Relaxed structures: ZrNb3Si2

Biaxial strain was applied to ZrNb3Si2 in the (010) plane. Positive strain is tensile. Indices refer to the conventional cell of the ordered crystal (Fmm2). On the tetragonal axes of the simpler crystal in which Zr and Nb aren't told apart, (010) is of the type {110}. The atoms and the rest of the lattice relaxed, so that the only stress is the imposed one.

ZrNb3Si2 (Fmm2), -1% biaxial strain in the (010) plane, relaxed in r2SCAN (VASP):
{"group": "Fmm2", "cell": {"a": 5.103, "b": 9.029, "c": 8.705}, "sites": [["Nb", "4a", 0, 0, 0.6734], ["Nb", "8c", 0, 0.1609, 0.3426], ["Si", "8b", 0.25, 0.25, 0.0938], ["Zr", "4a", 0, 0, 0.9989]]}

ZrNb3Si2 (Fmm2), -1% biaxial strain in the (010) plane, relaxed in PBEsol (GPAW):
{"group": "Fmm2", "cell": {"a": 5.084, "b": 8.953, "c": 8.632}, "sites": [["Nb", "4a", 0, 0, 0.6739], ["Nb", "8c", 0, 0.16, 0.3427], ["Si", "8b", 0.25, 0.25, 0.0939], ["Zr", "4a", 0, 0, 0.9981]]}

ZrNb3Si2 (Fmm2), +1% biaxial strain in the (010) plane, relaxed in r2SCAN (VASP):
{"group": "Fmm2", "cell": {"a": 5.206, "b": 8.907, "c": 8.881}, "sites": [["Nb", "4a", 0, 0, 0.3262], ["Nb", "8c", 0, 0.1616, 0.6573], ["Si", "8b", 0.25, 0.25, 0.4059], ["Zr", "4a", 0, 0, 0.0023]]}

ZrNb3Si2 (Fmm2), +1% biaxial strain in the (010) plane, relaxed in PBEsol (GPAW):
{"group": "Fmm2", "cell": {"a": 5.186, "b": 8.83, "c": 8.807}, "sites": [["Nb", "4a", 0, 0, 0.3256], ["Nb", "8c", 0, 0.161, 0.6572], ["Si", "8b", 0.25, 0.25, 0.4059], ["Zr", "4a", 0, 0, 0.0031]]}

ZrNb3Si2 (Fmm2), +2% biaxial strain in the (010) plane, relaxed in r2SCAN (VASP):
{"group": "Fmm2", "cell": {"a": 5.258, "b": 8.853, "c": 8.968}, "sites": [["Nb", "4a", 0, 0, 0.674], ["Nb", "8c", 0, 0.1619, 0.3428], ["Si", "8b", 0.25, 0.25, 0.0942], ["Zr", "4a", 0, 0, 0.997]]}

ZrNb3Si2 (Fmm2), +2% biaxial strain in the (010) plane, relaxed in PBEsol (GPAW):
{"group": "Fmm2", "cell": {"a": 5.238, "b": 8.775, "c": 8.894}, "sites": [["Nb", "4a", 0, 0, 0.3254], ["Nb", "8c", 0, 0.1613, 0.6571], ["Si", "8b", 0.25, 0.25, 0.4057], ["Zr", "4a", 0, 0, 0.0038]]}

ZrNb3Si2 (Fmm2), +2% biaxial strain in the (010) plane, other dimensions held, relaxed in r2SCAN (VASP):
{"group": "Fmm2", "cell": {"a": 5.258, "b": 8.966, "c": 8.968}, "sites": [["Nb", "4a", 0, 0, 0.6732], ["Nb", "8c", 0, 0.162, 0.3428], ["Si", "8b", 0.25, 0.25, 0.0942], ["Zr", "4a", 0, 0, 0.9979]]}

ZrNb3Si2 (Fmm2), +2% biaxial strain in the (010) plane, other dimensions held, relaxed in PBEsol (GPAW):
{"group": "Fmm2", "cell": {"a": 5.238, "b": 8.889, "c": 8.894}, "sites": [["Nb", "4a", 0, 0, 0.3262], ["Nb", "8c", 0, 0.1613, 0.6571], ["Si", "8b", 0.25, 0.25, 0.4058], ["Zr", "4a", 0, 0, 0.0029]]}
